Relaxed structures: GeSi3

In GeSi3, a fraction x of the Ge atoms was replaced by Sn. Every composition used one cell of 8 atoms with 2 of these sites, and the atoms and the lattice relaxed.

GeSi3 (C2/m), relaxed in r2SCAN (our DFT code):
{"group": "C2/m", "cell": {"a": 7.77, "b": 7.772, "c": 6.727, "beta": 125.25}, "sites": [["Ge", "4i", 0.0649, 0.5, 0.8723], ["Si", "4i", 0.0577, 0, 0.8724], ["Si", "8j", 0.0638, 0.2465, 0.3775]]}

GeSi3 (C2/m), relaxed in PBEsol (our DFT code):
{"group": "C2/m", "cell": {"a": 7.758, "b": 7.761, "c": 6.717, "beta": 125.25}, "sites": [["Ge", "4i", 0.0649, 0.5, 0.8721], ["Si", "4i", 0.0575, 0, 0.8723], ["Si", "8j", 0.0639, 0.2464, 0.3776]]}

GeSi3 (C2/m), relaxed in optB86b-vdW (VASP):
{"group": "C2/m", "cell": {"a": 7.81, "b": 7.815, "c": 6.761, "beta": 125.23}, "sites": [["Ge", "4i", 0.0656, 0.5, 0.8717], ["Si", "4i", 0.056, 0, 0.8714], ["Si", "8j", 0.0643, 0.2453, 0.3784]]}

GeSi3 (C2/m), relaxed in LDA (CP2K):
{"group": "C2/m", "cell": {"a": 7.685, "b": 7.688, "c": 6.654, "beta": 125.25}, "sites": [["Ge", "4i", 0.0646, 0.5, 0.8726], ["Si", "4i", 0.0581, 0, 0.8726], ["Si", "8j", 0.0637, 0.2468, 0.3773]]}

SnGeSi6 (Cm), relaxed in r2SCAN (our DFT code):
{"group": "Cm", "cell": {"a": 7.924, "b": 7.932, "c": 6.849, "beta": 125.23}, "sites": [["Ge", "2a", 0.0734, 0.5, 0.8633], ["Si", "2a", 0.0398, 0, 0.8625], ["Si", "2a", 0.4423, 0.5, 0.1276], ["Si", "4b", 0.0686, 0.2334, 0.3869], ["Si", "4b", 0.436, 0.2532, 0.6227], ["Sn", "2a", 0.4353, 0, 0.1274]]}

SnGeSi6 (Cm), relaxed in PBEsol (our DFT code):
{"group": "Cm", "cell": {"a": 7.906, "b": 7.916, "c": 6.833, "beta": 125.24}, "sites": [["Ge", "2a", 0.0736, 0.5, 0.8629], ["Si", "2a", 0.0395, 0, 0.8622], ["Si", "2a", 0.4427, 0.5, 0.1278], ["Si", "4b", 0.0687, 0.2332, 0.3872], ["Si", "4b", 0.4358, 0.2533, 0.6225], ["Sn", "2a", 0.4353, 0, 0.1275]]}

SnGeSi6 (Cm), relaxed in optB86b-vdW (VASP):
{"group": "Cm", "cell": {"a": 7.955, "b": 7.971, "c": 6.874, "beta": 125.19}, "sites": [["Ge", "2a", 0.0739, 0.5, 0.863], ["Si", "2a", 0.0387, 0, 0.8619], ["Si", "2a", 0.4442, 0.5, 0.1288], ["Si", "4b", 0.0689, 0.2328, 0.3874], ["Si", "4b", 0.4354, 0.2544, 0.6219], ["Sn", "2a", 0.4347, 0, 0.1276]]}

SnGeSi6 (Cm), relaxed in LDA (CP2K):
{"group": "Cm", "cell": {"a": 7.83, "b": 7.837, "c": 6.768, "beta": 125.25}, "sites": [["Ge", "2a", 0.0729, 0.5, 0.8639], ["Si", "2a", 0.041, 0, 0.8632], ["Si", "2a", 0.442, 0.5, 0.1274], ["Si", "4b", 0.0682, 0.2342, 0.3864], ["Si", "4b", 0.436, 0.253, 0.6228], ["Sn", "2a", 0.4356, 0, 0.1272]]}

SnSi3 (C2/m), relaxed in r2SCAN (our DFT code):
{"group": "C2/m", "cell": {"a": 8.069, "b": 8.103, "c": 6.955, "beta": 125.02}, "sites": [["Si", "4i", 0.0399, 0, 0.8619], ["Si", "8j", 0.069, 0.2342, 0.3861], ["Sn", "4i", 0.0733, 0.5, 0.8641]]}

SnSi3 (C2/m), relaxed in PBEsol (our DFT code):
{"group": "C2/m", "cell": {"a": 8.045, "b": 8.083, "c": 6.932, "beta": 125.02}, "sites": [["Si", "4i", 0.0394, 0, 0.8616], ["Si", "8j", 0.0692, 0.234, 0.3864], ["Sn", "4i", 0.0735, 0.5, 0.8637]]}

SnSi3 (C2/m), relaxed in LDA (CP2K):
{"group": "C2/m", "cell": {"a": 7.965, "b": 7.994, "c": 6.867, "beta": 125.05}, "sites": [["Si", "4i", 0.0411, 0, 0.8628], ["Si", "8j", 0.0687, 0.235, 0.3856], ["Sn", "4i", 0.0727, 0.5, 0.865]]}
